Relaxed structures: UPd2Si2

In UPd2Si2, one Pd atom in 12 was replaced by Co, Zn or Cd. All runs used one cell of 30 atoms, in which the atoms and the lattice relaxed.

UPd2Si2 (Fmmm), spin-polarized, relaxed in PBEsol:
{"group": "Fmmm", "cell": {"a": 5.654, "b": 5.657, "c": 10.245}, "sites": [["Pd", "8f", 0.25, 0.25, 0.25], ["Si", "8i", 0, 0, 0.3882], ["U", "4a", 0, 0, 0]]}

Co substituting for Pd in UPd2Si2 (Fmmm), 1 in 12, spin-polarized, relaxed in PBEsol:
30
Lattice="3.9864 3.9853 0 -3.9748 7.9591 0 0 0 10.2093" pbc="T T T"
Si -1.985 5.973 1.117
Si 1.997 5.974 1.142
Si -1.982 9.949 1.117
Pd 0.004 1.988 2.553
Pd 2 3.978 2.553
Pd 0.004 5.975 2.553
Pd -1.984 7.961 2.551
Pd 1.994 7.97 2.553
Pd 0.01 9.954 2.554
Si 0.004 3.981 3.964
Si -3.972 7.959 3.987
Si 0.005 7.963 3.987
U -1.994 5.973 5.131
U 1.997 5.974 5.117
U -1.973 9.95 5.131
Si 0.004 3.981 6.247
Si -3.892 7.96 6.29
Si -0.075 7.962 6.29
Co -1.984 7.961 7.646
Pd 0.013 1.978 7.657
Pd 2 3.977 7.662
Pd -0.005 5.985 7.657
Pd 1.994 7.972 7.662
Pd 0.01 9.954 7.657
Si -1.983 6.065 9.022
Si -1.984 9.857 9.022
Si 1.997 5.974 9.069
U 0.004 3.981 10.197
U 0.006 7.973 10.181
U 0.014 11.935 10.181

Zn substituting for Pd in UPd2Si2 (Fmmm), 1 in 12, spin-polarized, relaxed in PBEsol:
{"group": "C222", "cell": {"a": 5.656, "b": 16.976, "c": 10.246}, "sites": [["Pd", "2a", 0, 0, 0], ["Pd", "2b", 0, 0.5, 0], ["Pd", "2c", 0, 0.5, 0.5], ["Pd", "4g", 0, 0.1671, 0], ["Pd", "4g", 0, 0.3333, 0], ["Pd", "4h", 0, 0.1647, 0.5], ["Pd", "4h", 0, 0.3336, 0.5], ["Si", "4k", 0.25, 0.25, 0.1386], ["Si", "4k", 0.25, 0.25, 0.363], ["Si", "8l", 0.2471, 0.4161, 0.6397], ["Si", "8l", 0.2498, 0.0834, 0.8634], ["U", "4k", 0.25, 0.25, 0.7493], ["U", "8l", 0.2488, 0.0828, 0.2502], ["Zn", "2d", 0, 0, 0.5]]}

Cd substituting for Pd in UPd2Si2 (Fmmm), 1 in 12, spin-polarized, relaxed in PBEsol:
{"group": "C222", "cell": {"a": 5.675, "b": 17.052, "c": 10.3}, "sites": [["Cd", "2d", 0, 0, 0.5], ["Pd", "2a", 0, 0, 0], ["Pd", "2b", 0, 0.5, 0], ["Pd", "2c", 0, 0.5, 0.5], ["Pd", "4g", 0, 0.1673, 0], ["Pd", "4g", 0, 0.3329, 0], ["Pd", "4h", 0, 0.166, 0.5], ["Pd", "4h", 0, 0.3329, 0.5], ["Si", "4k", 0.25, 0.25, 0.1386], ["Si", "4k", 0.25, 0.25, 0.3626], ["Si", "8l", 0.237, 0.4129, 0.6439], ["Si", "8l", 0.2499, 0.4165, 0.8656], ["U", "4k", 0.25, 0.25, 0.7508], ["U", "8l", 0.2479, 0.0835, 0.2467]]}
